TiV3CoPd3Si4 (Pm)

TiV3CoPd3Si4 was derived from TiV3Co4Si4 (Pm; itself made from VCoSi by substitution) by replacing 75% of the Co by Pd in an ordered pattern.

PBEsol: plane-wave DFT (VASP), gave the structure
SevenNet-l3i5: machine-learned potential, relaxed for itself

Computing times, on virtual CPUs of a shared server
Method | k-points | One run
PBEsol (VASP) | 5×8×4 | 3.2 min on 12 CPUs
SevenNet-l3i5 | n/a | under 1 s on 1 CPU
One run is the wall time to compute the 12-atom cell from scratch, at fixed geometry with those k-points, plus any analysis of its bands, orbitals and charges, which differs between methods.

The density of states is a broadened average over interpolated bands, and can be 20% or more from the value at the Fermi level itself. The spins were started parallel, and another order may lie lower.

The crystal is monoclinic (Pm). Its primitive cell in fractional coordinates:
a, b, c = 6.104, 3.666, 7.156 Å; α, β, γ = 90°, 90.13°, 90°
Si 0.7518 0 0.6269
Si 0.2596 0 0.8802
Si 0.2583 0.5 0.3634
Si 0.7269 0.5 0.1281
Ti 0.0339 0 0.1709
V 0.4674 0.5 0.6775
V 0.9727 0.5 0.8344
V 0.5275 0 0.3215
Pd 0.6425 0 0.9391
Pd 0.1523 0 0.5624
Pd 0.855 0.5 0.439
Co 0.3523 0.5 0.0566

Property | Method and value
Formation energy (eV/atom) | PBEsol gives −0.650, SevenNet-l3i5 gives −0.596
Spin moment per atom (μB) | PBEsol gives 0.10
Volume per atom (Å³) | PBEsol gives 13.34, SevenNet-l3i5 gives 13.87
Bulk modulus (GPa) | SevenNet-l3i5 gives 182
Density of states within 0.4 eV of E_F (states/eV per atom) | PBEsol gives 0.74

It has no band gap in PBEsol, and the states at the Fermi level are mainly V d.

At 0 K, SevenNet-l3i5 finds no imaginary vibration in a supercell of 48 atoms. Its PBEsol energy of mixing from TiV3Co4Si4 and TiV3Pd4Si4 in the Pm structure is +16 meV/atom.